Relaxed structures: RuCoNiAl

Films of RuCoNiAl with (110) faces were cut to different thicknesses. Each has the bulk's composition, and bare surfaces. The in-plane lattice was held at the bulk's, and all atoms relaxed.

The (110) surface of RuCoNiAl (F-43m), 4.1 Å film, spin-polarized, relaxed in PBEsol (VASP):
8
Lattice="5.7446 0 0 0 4.062 0 0 0 15.031" pbc="T T F"
Al 2.892 2.031 6.247
Ni 5.733 2.031 6.434
Ru 1.4 0 6.676
Co 4.336 0 6.71
Co 1.464 2.031 8.321
Ru 4.273 2.031 8.355
Ni 2.86 0 8.597
Al 0.02 0 8.784

The (110) surface of RuCoNiAl (F-43m), 6.1 Å film, spin-polarized, relaxed in PBEsol (VASP):
12
Lattice="5.7446 0 0 0 4.062 0 0 0 17.062" pbc="T T F"
Al 2.892 2.031 6.368
Ru 1.375 0 6.541
Ni 5.744 2.031 6.546
Co 4.33 0 6.672
Al 0.06 0 8.531
Ni 2.81 0 8.531
Co 1.507 2.031 8.531
Ru 4.281 2.031 8.531
Co 4.33 0 10.39
Ru 1.375 0 10.521
Ni 5.744 2.031 10.516
Al 2.892 2.031 10.694

The (110) surface of RuCoNiAl (F-43m), 8.1 Å film, spin-polarized, relaxed in PBEsol (VASP):
16
Lattice="5.7446 0 0 0 4.062 0 0 0 19.093" pbc="T T F"
Al 2.832 2.031 6.177
Ni 0.077 2.031 6.297
Ru 1.394 0 6.679
Co 4.291 0 6.744
Ru 4.345 2.031 8.204
Co 1.421 2.031 8.296
Ni 2.84 0 8.708
Al 0.033 0 8.802
Al 2.905 2.031 10.291
Ni 5.713 2.031 10.385
Co 4.293 0 10.797
Ru 1.473 0 10.889
Co 1.419 2.031 12.349
Ru 4.266 2.031 12.414
Ni 2.95 0 12.796
Al 5.704 0 12.916
